Relaxed structures: BeZnS2

Biaxial strain was applied to BeZnS2 in the (0001) plane. Positive strain is tensile. The atoms and the rest of the lattice relaxed, so that the only stress is the imposed one.

BeZnS2 (P3m1), -3% biaxial strain in the (0001) plane, relaxed in PBEsol (Quantum ESPRESSO):
{"group": "P3m1", "cell": {"a": 3.486, "c": 6.042}, "sites": [["Be", "1a", 0, 0, 0.5022], ["S", "1a", 0, 0, 0.8464], ["S", "1c", "2/3", "1/3", 0.3899], ["Zn", "1c", "2/3", "1/3", 0.0115]]}

BeZnS2 (P3m1), -1.5% biaxial strain in the (0001) plane, relaxed in PBEsol (Quantum ESPRESSO):
{"group": "P3m1", "cell": {"a": 3.54, "c": 5.998}, "sites": [["Be", "1a", 0, 0, 0.5013], ["S", "1a", 0, 0, 0.8488], ["S", "1c", "2/3", "1/3", 0.3912], ["Zn", "1c", "2/3", "1/3", 0.0087]]}

BeZnS2 (P3m1), +1.5% biaxial strain in the (0001) plane, relaxed in PBEsol (Quantum ESPRESSO):
{"group": "P3m1", "cell": {"a": 3.648, "c": 5.912}, "sites": [["Be", "1a", 0, 0, 0.5], ["S", "1a", 0, 0, 0.8535], ["S", "1c", "2/3", "1/3", 0.3933], ["Zn", "1c", "2/3", "1/3", 0.0032]]}

BeZnS2 (P3m1), +3% biaxial strain in the (0001) plane, relaxed in PBEsol (Quantum ESPRESSO):
{"group": "P3m1", "cell": {"a": 3.702, "c": 5.873}, "sites": [["Be", "1a", 0, 0, 0.4996], ["S", "1a", 0, 0, 0.8557], ["S", "1c", "2/3", "1/3", 0.3943], ["Zn", "1c", "2/3", "1/3", 0.0005]]}

BeZnS2 (P3m1), +3% biaxial strain in the (0001) plane, other dimensions held, relaxed in PBEsol (Quantum ESPRESSO):
{"group": "P3m1", "cell": {"a": 3.702, "c": 5.955}, "sites": [["Be", "1a", 0, 0, 0.5007], ["S", "1a", 0, 0, 0.8547], ["S", "1c", "2/3", "1/3", 0.3931], ["Zn", "1c", "2/3", "1/3", 0.0015]]}
